Relaxed structures: Te

Films of Te with (0001) faces were cut to different thicknesses. Each has the bulk's composition, and bare surfaces. The in-plane lattice was held at the bulk's, and all atoms relaxed.

Te (P3121), relaxed in PBE (GPAW):
{"group": "P3_121", "cell": {"a": 4.496, "c": 5.943}, "sites": [["Te", "3a", 0, 0.2692, "2/3"]]}

The (0001) surface of Te (P3121), 6.0 Å film, relaxed in PBE (GPAW):
3
Lattice="4.4953 0 0 -2.2476 3.893 0 0 0 16.9703" pbc="T T F"
Te 2.997 0 6.808
Te -1.498 2.595 8.485
Te 0.749 1.298 10.162

The (0001) surface of Te (P3121), 13.9 Å film, relaxed in PBE (GPAW):
7
Lattice="4.4953 0 0 -2.2476 3.893 0 0 0 24.9108" pbc="T T F"
Te 0.941 3.523 6.902
Te 2.838 2.501 8.582
Te 0.697 0.949 10.485
Te 3.271 0 12.455
Te -1.55 2.944 14.426
Te 0.59 1.392 16.329
Te 3.189 0.37 18.009

The (0001) surface of Te (P3121), 17.9 Å film, relaxed in PBE (GPAW):
9
Lattice="4.4953 0 0 -2.2476 3.893 0 0 0 28.8811" pbc="T T F"
Te 0.703 3.618 6.852
Te 2.628 2.6 8.568
Te 0.558 1.042 10.417
Te 0.842 3.887 12.551
Te -1.702 2.948 14.441
Te 0.707 1.214 16.33
Te 3.314 0.038 18.464
Te -1.318 2.917 20.313
Te 1.01 1.2 22.029
